Computed properties of W2GeP (P4mm)

This crystal was modelled from W2SiP (P4mm) by replacing Si by Ge.

Method
The geometry is from r2SCAN (our DFT code, 500 eV cutoff) under symmetry constraints. Single-point runs followed with all-electron PBEsol+SOC (FLEUR). Values from the hybrid HSE06 (our DFT code) and PBEsol (our DFT code) follow a separate relaxation.

Computing times, on virtual CPUs of a shared AMD EPYC server
Method | k-points | One run
r2SCAN (our DFT code) | 11×11×6 | 29 s on 1 CPU
r2SCAN (VASP) | 11×11×6 | not given
PBEsol (our DFT code) | 11×11×6 | 22 s on 1 CPU
PBEsol+SOC (FLEUR) | 11×11×6 | not given
r2SCAN+rVV10 (VASP) | 11×11×6 | not given
HSE06 (our DFT code) | 9×9×5 | 34 s on 2 CPUs
HSEsol (our DFT code) | 9×9×5 | 34 s on 2 CPUs
RPA@r2SCAN (VASP) | n/a | not given
One run is the wall time to compute the 4-atom cell from scratch, at fixed geometry with those k-points, plus any analysis of its bands, orbitals and charges, which differs between methods. The RPA's time for a cell covers about twenty starts of its program, on the primitive cell and several k-meshes, which count as one run.

The formation energy's elemental references include orthorhombic P. The Fermi velocity is from interpolated bands, which at times puts it 10 to 20% too low. HSE06 tends to make a metal's bands too wide and its moments too large, so a GGA is often nearer to measurement. The density of states is a broadened average over interpolated bands, and can be 20% or more from the value at the Fermi level itself.

Structure
The crystal is tetragonal (P4mm). Its primitive cell in extended XYZ format, in Å:
4
Lattice="3.1908 0 0 0 3.1908 0 0 0 5.708" pbc="T T T"
Ge 0 0 3.045
P 1.595 1.595 4.635
W 0 0 0.008
W 1.595 1.595 1.831

Properties
Property | r2SCAN | HSE06 | PBEsol | PBEsol+SOC
Formation energy (eV/atom) | −0.054 | −0.093 | −0.186 | n/a
Volume per atom (Å³) | 14.53 | 14.37 | 14.34 | n/a
Bulk modulus (GPa) | n/a | 244 | 233 | n/a
Density of states at E_F (states/eV per atom) | 0.30 | 0.29 | 0.32 | 0.34
Shear modulus (GPa) | n/a | 173 | 155 | n/a
Debye temperature from elasticity (K) | n/a | 483 | 458 | n/a
Highest phonon at Γ (cm⁻¹) | 315 | 334 | 316 | n/a
Mean Fermi velocity (10⁵ m/s) | 5.6 | 5.9 | 5.5 | 5.0

It has no band gap in r2SCAN, and the states at the Fermi level are mainly W d. It has none in HSE06 or HSEsol either.

Stability
At 0 K, r2SCAN finds no imaginary vibration at the zone centre. The RPA's numerical error is about 5 meV per atom in a crystal with a clear gap and 15 in one without, or at times three times that, so it doesn't resolve smaller differences. In RPA@r2SCAN (VASP), at the r2SCAN geometry, this crystal's formation energy from the elements is −0.088 eV/atom.